Crystal record: Sc4AsSb2Bi (P2/m)

The starting structure is a calculated one from the Alexandria database (agm004862128).

Method
We optimised the atoms and lattice with plane-wave r2SCAN in VASP, keeping the symmetry. For comparison we relaxed it with PBEsol (VASP) and the machine-learned potential PET-MAD-S 1.6.

Computing times, on virtual CPUs of a shared Intel Xeon server
Method | k-points | One run
r2SCAN (VASP) | 6×9×6 | not given
r2SCAN (GPAW) | 6×9×6 | 9.2 min on 8 CPUs
PBEsol (VASP) | 6×9×6 | not given
HSE06 (VASP) | 6×8×6 | not given
PET-MAD-S 1.6 | n/a | under 1 s on 1 CPU
One run is the wall time to compute the 8-atom cell from scratch, at fixed geometry with those k-points, plus any analysis of its bands, orbitals and charges, which differs between methods. HSE06 (VASP) takes its exact exchange from every second k-point along each axis.

The density of states is a broadened average over interpolated bands, and can be 20% or more from the value at the Fermi level itself. The k-mesh alone can make changes of about 3% in the density of states, so its trend here is hardly resolved.

Properties
Formation energy (eV/atom): r2SCAN gives −1.146, PBEsol gives −0.993, PET-MAD-S 1.6 gives −1.147
Volume per atom (Å³): r2SCAN gives 24.67, PBEsol gives 23.73, PET-MAD-S 1.6 gives 24.59
Bulk modulus (GPa): PET-MAD-S 1.6 gives 68
Density of states at E_F (states/eV per atom): r2SCAN gives 0.14, PBEsol gives 0.19

It has no band gap in r2SCAN, and the states at the Fermi level are mainly Sc d. It has none in HSE06 either.

Stability
At 0 K, PET-MAD-S 1.6 finds no imaginary vibration in a supercell of 16 atoms.

Structure
data_Sc4AsSb2Bi
_symmetry_space_group_name_H-M 'P2/m'
_symmetry_Int_Tables_number 10
_cell_length_a 7.123
_cell_length_b 4.104
_cell_length_c 7.154
_cell_angle_alpha 90
_cell_angle_beta 109.33
_cell_angle_gamma 90
loop_
_atom_site_label
_atom_site_fract_x
_atom_site_fract_y
_atom_site_fract_z
Sc1 0.238 0 0.7344
Sc2 0.2462 0.5 0.2619
As1 0 0.5 0.5
Sb1 0.5 0.5 0
Sb2 0.5 0 0.5
Bi1 0 0 0